Relaxed structures: FeSe

A uniaxial stress strained FeSe along [1-100]. Positive strain is tensile. The atoms and the rest of the lattice relaxed, so that the only stress is the imposed one.

FeSe (P63/mmc), -1.5% uniaxial strain along [1-100], spin-polarized, relaxed in PBEsol (GPAW):
{"group": "Cmcm", "cell": {"a": 3.755, "b": 6.36, "c": 4.918}, "sites": [["Fe", "4a", 0, 0, 0], ["Se", "4c", 0, 0.3347, 0.75]]}

FeSe (P63/mmc), -0.75% uniaxial strain along [1-100], spin-polarized, relaxed in PBEsol (GPAW):
{"group": "Cmcm", "cell": {"a": 3.742, "b": 6.409, "c": 4.91}, "sites": [["Fe", "4a", 0, 0, 0], ["Se", "4c", 0, 0.334, 0.75]]}

FeSe (P63/mmc), +0.75% uniaxial strain along [1-100], spin-polarized, relaxed in PBEsol (GPAW):
{"group": "Cmcm", "cell": {"a": 3.715, "b": 6.506, "c": 4.898}, "sites": [["Fe", "4a", 0, 0, 0], ["Se", "4c", 0, 0.3328, 0.25]]}

FeSe (P63/mmc), +1.5% uniaxial strain along [1-100], spin-polarized, relaxed in PBEsol (GPAW):
{"group": "Cmcm", "cell": {"a": 3.702, "b": 6.554, "c": 4.894}, "sites": [["Fe", "4a", 0, 0, 0], ["Se", "4c", 0, 0.3324, 0.25]]}

FeSe (P63/mmc), +1.5% uniaxial strain along [1-100], other dimensions held, spin-polarized, relaxed in PBEsol (GPAW):
{"group": "Cmcm", "cell": {"a": 3.728, "b": 6.554, "c": 4.905}, "sites": [["Fe", "4a", 0, 0, 0], ["Se", "4c", 0, 0.3328, 0.25]]}
